Relaxed structures: Mg3Cd4S4Se3

In Mg3Cd4S4Se3, one S atom in 8 (next to 1 Cd and 3 Mg) was replaced by P, Te or Bi. All runs used one cell of 28 atoms, in which the atoms and the lattice relaxed.

Mg3Cd4S4Se3 (P1), relaxed in r2SCAN (VASP):
28
Lattice="-0.0001 -8.3472 -0.0001 9.0502 -2.0867 0.0082 5.2482 2.087 9.498" pbc="T T T"
Mg 0.096 -4.173 0.099
Mg 0.096 0.001 0.099
S 4.822 -8.347 1.023
S 4.822 -4.173 1.023
Cd 3.384 -6.26 1.338
Cd 3.384 -2.086 1.338
S 8.018 -6.261 2.29
S 8.018 -2.087 2.29
Mg 6.719 -8.347 2.576
Mg 6.719 -4.174 2.576
Se 2.35 -6.26 3.777
Se 2.35 -2.087 3.777
Cd 9.817 -6.26 4.112
Cd 9.817 -2.087 4.112
Se 5.744 -4.174 4.959
Se 5.744 -0.001 4.959
Mg 4.33 -6.261 5.387
Mg 4.33 -2.088 5.387
S 8.996 -6.26 6.527
S 8.996 -2.086 6.527
Cd 7.569 -4.173 6.882
Cd 7.569 0 6.882
Se 12.553 -8.347 7.807
Se 12.553 -4.173 7.807
Cd 10.97 -6.26 8.131
Cd 10.97 -2.087 8.131
S 6.62 -4.173 9.256
S 6.62 0.001 9.256

Mg3Cd4S4Se3 (P1), relaxed in PBEsol (VASP):
28
Lattice="-0.0005 -8.3142 -0.0003 8.9998 -2.078 0.0025 5.2133 2.0792 9.4399" pbc="T T T"
Mg 0.112 -4.157 0.097
Mg 0.113 0 0.097
S 4.775 -8.314 1.012
S 4.775 -4.156 1.012
Cd 3.363 -6.235 1.326
Cd 3.363 -2.078 1.326
S 7.982 -6.236 2.278
S 7.982 -2.079 2.278
Mg 6.681 -8.314 2.553
Mg 6.681 -4.157 2.554
Se 2.323 -6.235 3.741
Se 2.323 -2.078 3.741
Cd 9.763 -6.235 4.083
Cd 9.763 -2.078 4.083
Se 5.714 -4.157 4.937
Se 5.714 0 4.937
Mg 4.293 -6.236 5.364
Mg 4.293 -2.079 5.364
S 8.946 -6.235 6.476
S 8.946 -2.077 6.476
Cd 7.541 -4.156 6.828
Cd 7.541 0.001 6.828
Se 12.453 -8.313 7.773
Se 12.453 -4.156 7.773
Cd 10.889 -6.234 8.085
Cd 10.89 -2.077 8.085
S 6.599 -4.157 9.18
S 6.599 0 9.18

P substituting for S (next to 1 Cd and 3 Mg) in Mg3Cd4S4Se3 (P1), 1 in 8, spin-polarized, relaxed in r2SCAN (VASP):
28
Lattice="-0.0138 -8.4452 0.0109 8.9089 -2.0965 0.0637 5.2266 2.1076 9.618" pbc="T T T"
Mg 0.121 -8.426 0.078
S 4.712 -8.457 1.12
S 4.777 -4.213 1.072
Cd 3.331 -6.306 1.406
Cd 3.306 -2.136 1.374
S 8.002 -2.102 2.348
P 7.907 -6.365 2.401
Mg 6.698 -4.126 2.619
Mg 6.642 -8.546 2.651
Se 2.304 -2.17 3.824
Se 2.312 -6.273 3.853
Cd 9.77 -2.091 4.219
Cd 9.527 -6.315 4.324
Se 5.719 -4.226 5.024
Se 5.667 -0.013 5.034
Mg 4.285 -2.136 5.419
Mg 4.297 -6.319 5.455
S 8.903 -2.093 6.63
S 8.867 -6.332 6.762
Cd 7.496 -4.191 7.004
Cd 7.476 -0.006 6.975
Se 12.342 -4.221 7.882
Se 12.416 -8.431 7.957
Cd 10.845 -2.079 8.277
Cd 10.847 -6.346 8.357
S 6.57 -4.185 9.392
S 6.559 -0.014 9.364
Mg 5.246 -2.096 9.599

P substituting for S (next to 1 Cd and 3 Mg) in Mg3Cd4S4Se3 (P1), 1 in 8, spin-polarized, relaxed in PBEsol (VASP):
28
Lattice="-0.0062 -8.3822 0.0092 8.9054 -2.0889 0.0585 5.2169 2.089 9.5427" pbc="T T T"
Mg 0.049 -4.186 0.008
Mg 0.136 -8.368 0.084
S 4.697 -8.394 1.101
S 4.738 -4.177 1.054
Cd 3.331 -6.265 1.385
Cd 3.294 -2.112 1.355
S 7.997 -2.088 2.343
P 7.904 -6.299 2.38
Mg 6.64 -8.463 2.616
Mg 6.669 -4.111 2.588
Se 2.316 -6.241 3.813
Se 2.301 -2.151 3.786
Cd 9.531 -6.289 4.238
Cd 9.754 -2.088 4.18
Se 5.72 -4.195 5.005
Se 5.675 -0.011 5.01
Mg 4.29 -6.275 5.431
Mg 4.276 -2.119 5.398
S 8.904 -2.087 6.571
S 8.894 -6.293 6.671
Cd 7.519 -4.18 6.932
Cd 7.497 -0.007 6.909
Se 12.321 -4.198 7.849
Se 12.385 -8.38 7.916
Cd 10.82 -2.079 8.217
Cd 10.829 -6.305 8.289
S 6.595 -4.172 9.295
S 6.572 -0.016 9.269

Te substituting for S (next to 1 Cd and 3 Mg) in Mg3Cd4S4Se3 (P1), 1 in 8, relaxed in r2SCAN (VASP):
28
Lattice="0.0003 -8.4304 -0.0009 9.1371 -2.1079 -0.0028 5.287 2.1084 9.5707" pbc="T T T"
Mg 0.082 0.009 0.079
S 4.792 -8.465 1.044
S 4.786 -4.184 1.006
Cd 3.4 -6.322 1.34
Cd 3.317 -2.112 1.305
Te 8.117 -6.323 2.31
S 8.1 -2.109 2.297
Mg 6.634 -8.602 2.647
Mg 6.623 -4.046 2.631
Se 2.437 -6.37 3.817
Se 2.411 -2.06 3.798
Cd 9.915 -2.103 4.128
Cd 10.102 -6.329 4.254
Se 5.751 -4.186 5.054
Se 5.781 -0.026 5.068
Mg 4.392 -6.336 5.456
Mg 4.334 -2.091 5.465
S 9.144 -6.318 6.612
S 9.096 -2.109 6.553
Cd 7.694 -4.235 6.879
Cd 7.715 0.021 6.885
Se 12.601 -4.212 7.846
Se 12.643 -8.431 7.866
Cd 11.054 -2.093 8.206
Cd 11.081 -6.334 8.271
S 6.669 0.039 9.227
S 6.717 -4.252 9.255
Mg 5.492 -2.116 9.43

Te substituting for S (next to 1 Cd and 3 Mg) in Mg3Cd4S4Se3 (P1), 1 in 8, relaxed in PBEsol (VASP):
28
Lattice="0.0001 -8.393 -0.001 9.0831 -2.0984 -0.0038 5.2548 2.0993 9.5178" pbc="T T T"
Mg 0.094 -8.383 0.08
S 4.744 -8.425 1.032
S 4.739 -4.167 0.996
Cd 3.377 -6.292 1.332
Cd 3.296 -2.102 1.292
Te 8.074 -6.295 2.294
S 8.068 -2.1 2.294
Mg 6.591 -8.567 2.628
Mg 6.58 -4.024 2.614
Se 2.411 -6.34 3.786
Se 2.387 -2.051 3.763
Cd 9.861 -2.093 4.109
Cd 10.043 -6.299 4.225
Se 5.726 -4.168 5.041
Se 5.755 -0.027 5.053
Mg 4.36 -6.307 5.436
Mg 4.297 -2.083 5.447
S 9.047 -2.1 6.512
S 9.095 -6.29 6.564
Cd 7.667 -4.215 6.835
Cd 7.687 0.021 6.839
Se 12.544 -8.393 7.84
Se 12.499 -4.194 7.822
Cd 10.999 -6.308 8.229
Cd 10.975 -2.082 8.168
S 6.699 -4.236 9.19
S 6.647 0.041 9.158
Mg 5.474 -2.108 9.369

Bi substituting for S (next to 1 Cd and 3 Mg) in Mg3Cd4S4Se3 (P1), 1 in 8, spin-polarized, relaxed in r2SCAN (VASP):
28
Lattice="0.0404 -8.4839 -0.1037 9.1708 -2.1654 0.0363 5.357 2.2121 9.6039" pbc="T T T"
Mg 0.076 -0.079 0.07
S 4.81 -8.555 0.923
S 4.765 -4.19 1
Cd 3.465 -6.389 1.303
Cd 3.274 -2.138 1.29
S 8.165 -2.139 2.329
Mg 6.699 -8.726 2.435
Bi 8.096 -6.271 2.372
Mg 6.567 -3.978 2.666
Se 2.533 -6.35 3.778
Se 2.502 -1.966 3.816
Cd 10.222 -6.327 4.175
Cd 9.995 -2.088 4.162
Se 5.926 0.098 5.026
Se 5.798 -4.094 5.114
Mg 4.506 -6.305 5.384
Mg 4.43 -1.956 5.47
S 9.267 -6.345 6.575
S 9.179 -2.092 6.593
Cd 7.83 -4.261 6.843
Cd 7.801 0.045 6.926
Se 12.78 -8.453 7.832
Se 12.703 -4.174 7.886
Cd 11.216 -6.342 8.201
Cd 11.137 -2.051 8.256
S 6.854 -4.306 9.23
S 6.681 0.008 9.26
Mg 5.59 -2.224 9.37

Bi substituting for S (next to 1 Cd and 3 Mg) in Mg3Cd4S4Se3 (P1), 1 in 8, spin-polarized, relaxed in PBEsol (VASP):
28
Lattice="0.007 -8.3993 -0.013 9.2031 -2.1074 -0.0167 5.3109 2.1101 9.4406" pbc="T T T"
Mg 0.074 0.006 0.081
S 4.78 -8.462 0.967
S 4.731 -4.147 0.974
Cd 3.446 -6.322 1.312
Cd 3.284 -2.087 1.283
Bi 8.068 -6.281 2.246
S 8.161 -2.11 2.28
Mg 6.601 -8.641 2.575
Mg 6.556 -3.958 2.595
Se 2.476 -6.371 3.754
Se 2.452 -2.015 3.776
Cd 10.224 -6.308 4.026
Cd 9.989 -2.096 4.064
Se 5.781 -4.144 5.045
Se 5.843 -0.027 5.039
Mg 4.439 -6.314 5.381
Mg 4.352 -2.058 5.479
S 9.26 -6.29 6.414
S 9.17 -2.102 6.463
Cd 7.813 -4.243 6.742
Cd 7.839 0.048 6.763
Se 12.696 -8.398 7.754
Se 12.669 -4.186 7.858
Cd 11.138 -6.314 8.106
Cd 11.11 -2.071 8.109
S 6.816 -4.279 9.091
S 6.717 0.067 9.052
Mg 5.66 -2.131 9.27
